Tetragonal TiCoAl2 from first principles

The starting structure is that of Al (P6_3/mmc), with 1/4 of the Al replaced by Ti and 1/4 of the Al replaced by Co in one ordered arrangement.

VASP relaxed the cell in PBEsol, with PBE PAW potentials (Al, Ti_sv, Co), a 500 eV cutoff, Gaussian smearing of 0.1 eV. A copy was also relaxed with the machine-learned potential PET-OMat-S.

Computing times, on virtual CPUs of a shared server
Method | k-points | One run
PBEsol (VASP) | 11×11×11 | 2.5 min on 1 CPU
PET-OMat-S | n/a | under 1 s on 1 CPU
One run is the wall time to compute the 4-atom cell from scratch, at fixed geometry with those k-points, plus any analysis of its bands, orbitals and charges, which differs between methods.

The density of states is a broadened average over interpolated bands, and can be 20% or more from the value at the Fermi level itself. The properties listed below are for a state with no moment on Co. The Fermi velocity is from interpolated bands, which at times puts it 10 to 20% too low.

The crystal is tetragonal (P4/mmm). Its primitive cell in POSCAR format:
TiCoAl2
1.0
3.8382 0 0
0 3.7698 0
0 0 3.7698
Al Ti Co
2 1 1
Direct
0.5 0 0.25
0.5 0.5 0.75
0 0.5 0.25
0 0 0.75

Property | PBEsol | PET-OMat-S
Formation energy (eV/atom) | −0.399 | −0.399
Volume per atom (Å³) | 13.64 | 14.09
Bulk modulus (GPa) | n/a | 129
Density of states at E_F (states/eV per atom) | 0.88 | n/a
Mean Fermi velocity (10⁵ m/s) | 3.0 | n/a

It has no band gap in PBEsol, and the states at the Fermi level are mainly Co d and Ti d. The force field EAM disagrees on the volume per atom, giving 15.34 Å³.

At 0 K, PET-OMat-S finds no imaginary vibration in a supercell of 32 atoms.